Relaxed structures: HfZrO4

In HfZrO4, every O atom was replaced by S or Se. Each began in the structure of HfZrO4, and the atoms and the lattice relaxed within its symmetry.

HfZrS4 (Pmmn), unstable to distortion according to a learned potential, relaxed in PBE (GPAW):
{"group": "Pmmn", "origin": 2, "cell": {"a": 4.395, "b": 4.401, "c": 12.815}, "sites": [["Hf", "2a", 0.25, 0.25, 0.6248], ["S", "2b", 0.25, 0.75, 0.0248], ["S", "2b", 0.25, 0.75, 0.2758], ["S", "2b", 0.25, 0.75, 0.5253], ["S", "2b", 0.25, 0.75, 0.7743], ["Zr", "2a", 0.25, 0.25, 0.125]]}

HfZrSe4 (Pmmn), unstable to distortion according to a learned potential, relaxed in PBE (GPAW):
{"group": "Pmmn", "origin": 2, "cell": {"a": 4.63, "b": 4.63, "c": 13.474}, "sites": [["Hf", "2a", 0.25, 0.25, 0.375], ["Se", "2b", 0.25, 0.75, 0.0236], ["Se", "2b", 0.25, 0.75, 0.2746], ["Se", "2b", 0.25, 0.75, 0.5242], ["Se", "2b", 0.25, 0.75, 0.7733], ["Zr", "2a", 0.25, 0.25, 0.875]]}
